Relaxed structures: Y3AlC3

In Y3AlC3, one C atom in 12 (next to 1 Al) was replaced by B or O. All runs used one cell of 28 atoms, in which the atoms and the lattice relaxed.

Y3AlC3 (Pmma), relaxed in r2SCAN:
{"group": "Pmma", "cell": {"a": 7.051, "b": 3.582, "c": 9.97}, "sites": [["Al", "2e", 0.25, 0, 0.4933], ["C", "2e", 0.25, 0, 0.2918], ["C", "4j", 0.0083, 0.5, 0.9343], ["Y", "2e", 0.25, 0, 0.0428], ["Y", "4j", 0.0097, 0.5, 0.3012]]}

Y3AlC3 (Pmma), relaxed in PBEsol:
{"group": "Pmma", "cell": {"a": 6.955, "b": 3.534, "c": 9.923}, "sites": [["Al", "2e", 0.25, 0, 0.4937], ["C", "2e", 0.25, 0, 0.291], ["C", "4j", 0.0093, 0.5, 0.9337], ["Y", "2e", 0.25, 0, 0.0421], ["Y", "4j", 0.0086, 0.5, 0.3003]]}

Y3AlC3 (Pmma), relaxed in HSE06:
{"group": "Pmma", "cell": {"a": 7.034, "b": 3.575, "c": 9.958}, "sites": [["Al", "2e", 0.25, 0, 0.4928], ["C", "2e", 0.25, 0, 0.2912], ["C", "4j", 0.008, 0.5, 0.9346], ["Y", "2e", 0.25, 0, 0.0435], ["Y", "4j", 0.0102, 0.5, 0.3006]]}

B substituting for C (next to 1 Al) in Y3AlC3 (Pmma), 1 in 12, relaxed in r2SCAN:
{"group": "Fmm2", "cell": {"a": 7.216, "b": 14.122, "c": 20.026}, "sites": [["Al", "4a", 0, 0, 0.1269], ["Al", "4a", 0, 0, 0.6285], ["Al", "8c", 0, 0.2494, 0.6206], ["B", "4a", 0, 0, 0.232], ["C", "4a", 0, 0, 0.7289], ["C", "8c", 0, 0.2496, 0.0202], ["C", "16e", 0.2477, 0.1299, 0.8422], ["C", "16e", 0.2493, 0.1214, 0.9075], ["Y", "4a", 0, 0, 0.3585], ["Y", "4a", 0, 0, 0.8515], ["Y", "8c", 0, 0.2497, 0.8972], ["Y", "16e", 0.2452, 0.1224, 0.7246], ["Y", "16e", 0.2499, 0.13, 0.5251]]}

B substituting for C (next to 1 Al) in Y3AlC3 (Pmma), 1 in 12, relaxed in PBEsol:
{"group": "Fmm2", "cell": {"a": 7.109, "b": 13.928, "c": 19.935}, "sites": [["Al", "4a", 0, 0, 0.3717], ["Al", "4a", 0, 0, 0.8733], ["Al", "8c", 0, 0.2497, 0.3792], ["B", "4a", 0, 0, 0.7676], ["C", "4a", 0, 0, 0.2707], ["C", "8c", 0, 0.2495, 0.9801], ["C", "16e", 0.2482, 0.1302, 0.1581], ["C", "16e", 0.2494, 0.1208, 0.0922], ["Y", "4a", 0, 0, 0.1478], ["Y", "4a", 0, 0, 0.6409], ["Y", "8c", 0, 0.2497, 0.1033], ["Y", "16e", 0.2449, 0.1231, 0.2749], ["Y", "16e", 0.2499, 0.1294, 0.4755]]}

B substituting for C (next to 1 Al) in Y3AlC3 (Pmma), 1 in 12, relaxed in HSE06:
{"group": "Fmm2", "cell": {"a": 7.201, "b": 14.096, "c": 20.004}, "sites": [["Al", "4a", 0, 0, 0.1273], ["Al", "4a", 0, 0, 0.6287], ["Al", "8c", 0, 0.2493, 0.6204], ["B", "4a", 0, 0, 0.2323], ["C", "4a", 0, 0, 0.7292], ["C", "8c", 0, 0.2497, 0.02], ["C", "16e", 0.2475, 0.1298, 0.8424], ["C", "16e", 0.2493, 0.1216, 0.9074], ["Y", "4a", 0, 0, 0.3581], ["Y", "4a", 0, 0, 0.851], ["Y", "8c", 0, 0.2497, 0.8975], ["Y", "16e", 0.2453, 0.1221, 0.7249], ["Y", "16e", 0.2499, 0.1302, 0.5248]]}

O substituting for C (next to 1 Al) in Y3AlC3 (Pmma), 1 in 12, relaxed in r2SCAN:
{"group": "Fmm2", "cell": {"a": 7.108, "b": 14.142, "c": 19.734}, "sites": [["Al", "4a", 0, 0, 0.1237], ["Al", "4a", 0, 0, 0.6272], ["Al", "8c", 0, 0.2482, 0.124], ["C", "4a", 0, 0, 0.7294], ["C", "8c", 0, 0.2489, 0.0219], ["C", "16e", 0.2463, 0.1278, 0.3413], ["C", "16e", 0.2469, 0.1205, 0.4081], ["O", "4a", 0, 0, 0.2229], ["Y", "4a", 0, 0, 0.3618], ["Y", "4a", 0, 0, 0.8551], ["Y", "8c", 0, 0.2481, 0.8949], ["Y", "16e", 0.2486, 0.1306, 0.5269], ["Y", "16e", 0.2487, 0.1195, 0.7233]]}

O substituting for C (next to 1 Al) in Y3AlC3 (Pmma), 1 in 12, relaxed in PBEsol:
{"group": "Fmm2", "cell": {"a": 7.022, "b": 13.947, "c": 19.63}, "sites": [["Al", "4a", 0, 0, 0.1238], ["Al", "4a", 0, 0, 0.6272], ["Al", "8c", 0, 0.2484, 0.1241], ["C", "4a", 0, 0, 0.73], ["C", "8c", 0, 0.2491, 0.0213], ["C", "16e", 0.2469, 0.1286, 0.3411], ["C", "16e", 0.2471, 0.1199, 0.4084], ["O", "4a", 0, 0, 0.2249], ["Y", "4a", 0, 0, 0.3595], ["Y", "4a", 0, 0, 0.8555], ["Y", "8c", 0, 0.2484, 0.8945], ["Y", "16e", 0.2487, 0.1299, 0.5265], ["Y", "16e", 0.2489, 0.12, 0.7237]]}

O substituting for C (next to 1 Al) in Y3AlC3 (Pmma), 1 in 12, relaxed in HSE06:
{"group": "Fmm2", "cell": {"a": 7.092, "b": 14.113, "c": 19.71}, "sites": [["Al", "4a", 0, 0, 0.1235], ["Al", "4a", 0, 0, 0.6273], ["Al", "8c", 0, 0.2481, 0.1237], ["C", "4a", 0, 0, 0.7297], ["C", "8c", 0, 0.2487, 0.0215], ["C", "16e", 0.2463, 0.1275, 0.3414], ["C", "16e", 0.2465, 0.1207, 0.408], ["O", "4a", 0, 0, 0.2228], ["Y", "4a", 0, 0, 0.3623], ["Y", "4a", 0, 0, 0.8548], ["Y", "8c", 0, 0.2478, 0.8953], ["Y", "16e", 0.2484, 0.1309, 0.5266], ["Y", "16e", 0.2486, 0.1192, 0.7236]]}
